Zr4SnC2As (P-6m2)

The starting structure is a calculated one from the Open Quantum Materials Database.

Method
r2SCAN: meta-GGA DFT, gave the structure
PBEsol: plane-wave DFT, relaxed for itself
PET-OMAD-S: machine-learned potential, relaxed for itself

Computing times, on virtual CPUs of a shared AMD EPYC server
Method | k-points | One run
r2SCAN | 12×12×3 | 56 s on 1 CPU
PBEsol | 12×12×3 | 32 s on 1 CPU
r2SCAN+SOC | 12×12×3 | 2.6 min on 1 CPU
HSE03 | 10×10×3 | 60 s on 6 CPUs
HSE06 | 10×10×3 | 57 s on 6 CPUs
PET-OMAD-S | n/a | under 1 s on 1 CPU
One run is the wall time to compute the 8-atom cell from scratch, at fixed geometry with those k-points, plus any analysis of its bands, orbitals and charges, which differs between methods.

The formation energy's elemental references include diamond-cubic C. The resistivity is only the part that phonons cause in a perfect, ordered crystal, by the Boltzmann equation with harmonic phonons and no thermal expansion. In tests, half of 74 compounds measured 1.1 to 2 times r2SCAN's value, or 1.2 to 2.1 times PBEsol's, in part from their defects. A quarter measured more, carbides often several times as much, and a few about a third less than was computed. The mean over directions is the inverse of the mean conductivity, and is near a polycrystal's value.

Structure
data_Zr4SnC2As
_symmetry_space_group_name_H-M 'P-6m2'
_symmetry_Int_Tables_number 187
_cell_length_a 3.431
_cell_length_b 3.431
_cell_length_c 13.586
_cell_angle_alpha 90
_cell_angle_beta 90
_cell_angle_gamma 120
loop_
_atom_site_label
_atom_site_fract_x
_atom_site_fract_y
_atom_site_fract_z
C1 0.3333 0.6667 0.2669
As1 0 0 0.5
Zr1 0.6667 0.3333 0.3602
Zr2 0 0 0.1766
Sn1 0.6667 0.3333 0

Properties
Method | Formation energy (eV/atom) | Volume per atom (Å³) | Resistivity from phonons at 300 K (mean over directions), in μΩ cm | Bulk modulus (GPa)
r2SCAN | −1.051 | 17.31 | 22.6 | n/a
PBEsol | −0.991 | 16.82 | 20.6 | 153
PET-OMAD-S | −0.998 | 16.80 | n/a | 138

It has no band gap in r2SCAN, and the states at the Fermi level are mainly Zr d. It has none in HSE03 or HSE06 either.

Stability
At 0 K, r2SCAN finds no imaginary vibration in a supercell of 256 atoms.